Relaxed structures: Ti3In3Al2

Films of Ti3In3Al2 with (10-10) faces were cut to different thicknesses. Each has the bulk's composition, and bare surfaces. Indices refer to the conventional cell of the ordered crystal (P-62m). The in-plane lattice was held at the bulk's, and all atoms relaxed.

Ti3In3Al2 (P-62m), relaxed in PBEsol:
{"group": "P-62m", "cell": {"a": 7.386, "c": 3.067}, "sites": [["Al", "2d", "1/3", "2/3", 0.5], ["In", "3g", 0, 0.2425, 0.5], ["Ti", "3f", 0, 0.6012, 0]]}

Ti3In3Al2 (P-62m), relaxed in r2SCAN+rVV10:
{"group": "P-62m", "cell": {"a": 7.41, "c": 3.08}, "sites": [["Al", "2d", "1/3", "2/3", 0.5], ["In", "3g", 0, 0.2427, 0.5], ["Ti", "3f", 0, 0.6, 0]]}

The (10-10) surface of Ti3In3Al2 (P-62m), 6.4 Å film, relaxed in r2SCAN:
8
Lattice="7.434 0 0 0 3.0883 0 0 0 18.1013" pbc="T T F"
Ti 2.226 0 6.67
Al 0.049 1.544 6.814
In 4.626 1.544 7.426
Ti 6.662 0 9.051
In 1.837 1.544 9.051
In 4.626 1.544 10.675
Al 0.049 1.544 11.288
Ti 2.226 0 11.431

The (10-10) surface of Ti3In3Al2 (P-62m), 6.4 Å film, relaxed in PBEsol:
8
Lattice="7.3855 0 0 0 3.067 0 0 0 18.1013" pbc="T T F"
Ti 2.215 0 6.681
Al 0.043 1.534 6.822
In 4.59 1.534 7.449
Ti 6.623 0 9.051
In 1.838 1.534 9.051
In 4.59 1.534 10.652
Al 0.043 1.534 11.279
Ti 2.215 0 11.42

The (10-10) surface of Ti3In3Al2 (P-62m), 6.4 Å film, relaxed in r2SCAN+rVV10:
8
Lattice="7.4094 0 0 0 3.08 0 0 0 18.1013" pbc="T T F"
Ti 2.221 0 6.67
Al 0.044 1.54 6.81
In 4.61 1.54 7.437
Ti 6.645 0 9.051
In 1.834 1.54 9.051
In 4.61 1.54 10.664
Al 0.044 1.54 11.291
Ti 2.221 0 11.431

The (10-10) surface of Ti3In3Al2 (P-62m), 12.8 Å film, relaxed in r2SCAN:
16
Lattice="7.434 0 0 0 3.0883 0 0 0 24.4892" pbc="T T F"
Ti 2.228 0 6.671
Al 0.074 1.544 6.757
In 4.628 1.544 7.347
Ti 6.669 0 8.956
In 1.881 1.544 9.085
In 4.609 1.544 10.543
Al 7.418 1.544 11.148
Ti 2.228 0 11.646
Ti 5.945 0 12.844
Al 3.701 1.544 13.341
In 0.892 1.544 13.946
In 5.598 1.544 15.404
Ti 2.952 0 15.534
In 0.911 1.544 17.143
Al 3.791 1.544 17.732
Ti 5.945 0 17.819

The (10-10) surface of Ti3In3Al2 (P-62m), 12.8 Å film, relaxed in PBEsol:
16
Lattice="7.3855 0 0 0 3.067 0 0 0 24.4892" pbc="T T F"
Ti 2.215 0 6.705
Al 0.064 1.534 6.79
In 4.591 1.534 7.389
Ti 6.624 0 8.982
In 1.875 1.534 9.1
In 4.58 1.534 10.552
Al 7.373 1.534 11.156
Ti 2.22 0 11.644
Ti 5.913 0 12.846
Al 3.681 1.534 13.333
In 0.887 1.534 13.937
In 5.568 1.534 15.389
Ti 2.931 0 15.507
In 0.898 1.534 17.1
Al 3.757 1.534 17.699
Ti 5.908 0 17.784

The (10-10) surface of Ti3In3Al2 (P-62m), 12.8 Å film, relaxed in r2SCAN+rVV10:
16
Lattice="7.4094 0 0 0 3.08 0 0 0 24.4892" pbc="T T F"
Ti 2.221 0 6.678
Al 0.067 1.54 6.76
In 4.611 1.54 7.369
Ti 6.651 0 8.966
In 1.878 1.54 9.091
In 4.594 1.54 10.547
Al 7.395 1.54 11.151
Ti 2.221 0 11.646
Ti 5.926 0 12.843
Al 3.69 1.54 13.338
In 0.889 1.54 13.942
In 5.583 1.54 15.398
Ti 2.947 0 15.524
In 0.906 1.54 17.12
Al 3.771 1.54 17.729
Ti 5.926 0 17.812

The (10-10) surface of Ti3In3Al2 (P-62m), 19.2 Å film, relaxed in r2SCAN:
24
Lattice="7.434 0 0 0 3.0883 0 0 0 30.8771" pbc="T T F"
Ti 2.223 0 6.649
Al 0.068 1.544 6.736
In 4.621 1.544 7.318
Ti 6.663 0 8.937
In 1.877 1.544 9.06
In 4.614 1.544 10.519
Al 7.413 1.544 11.125
Ti 2.229 0 11.616
Ti 5.955 0 12.86
Al 3.73 1.544 13.291
In 0.904 1.544 13.877
Ti 2.981 0 15.439
In 5.634 1.544 15.439
In 0.904 1.544 17
Al 3.73 1.544 17.586
Ti 5.955 0 18.017
Ti 2.229 0 19.261
Al 7.413 1.544 19.752
In 4.614 1.544 20.358
In 1.877 1.544 21.817
Ti 6.663 0 21.941
In 4.621 1.544 23.559
Al 0.068 1.544 24.141
Ti 2.223 0 24.228

The (10-10) surface of Ti3In3Al2 (P-62m), 19.2 Å film, relaxed in PBEsol:
24
Lattice="7.3855 0 0 0 3.067 0 0 0 30.8771" pbc="T T F"
Ti 2.209 0 6.702
Al 0.057 1.534 6.788
In 4.584 1.534 7.38
Ti 6.616 0 8.981
In 1.87 1.534 9.095
In 4.582 1.534 10.547
Al 7.366 1.534 11.152
Ti 2.218 0 11.635
Ti 5.922 0 12.882
Al 3.708 1.534 13.305
In 0.899 1.534 13.891
Ti 2.958 0 15.439
In 5.605 1.534 15.439
In 0.899 1.534 16.986
Al 3.708 1.534 17.572
Ti 5.922 0 17.995
Ti 2.218 0 19.242
Al 7.366 1.534 19.725
In 4.582 1.534 20.33
In 1.87 1.534 21.783
Ti 6.616 0 21.896
In 4.584 1.534 23.497
Al 0.057 1.534 24.089
Ti 2.209 0 24.175

The (10-10) surface of Ti3In3Al2 (P-62m), 19.2 Å film, relaxed in r2SCAN+rVV10:
24
Lattice="7.4094 0 0 0 3.08 0 0 0 30.8771" pbc="T T F"
Ti 2.216 0 6.664
Al 0.06 1.54 6.749
In 4.603 1.54 7.349
Ti 6.643 0 8.956
In 1.873 1.54 9.074
In 4.596 1.54 10.532
Al 7.388 1.54 11.136
Ti 2.219 0 11.627
Ti 5.938 0 12.867
Al 3.719 1.54 13.296
In 0.902 1.54 13.885
Ti 2.976 0 15.439
In 5.622 1.54 15.439
In 0.902 1.54 16.992
Al 3.719 1.54 17.581
Ti 5.938 0 18.01
Ti 2.219 0 19.251
Al 7.388 1.54 19.741
In 4.596 1.54 20.345
In 1.873 1.54 21.803
Ti 6.643 0 21.922
In 4.603 1.54 23.528
Al 0.06 1.54 24.128
Ti 2.216 0 24.213
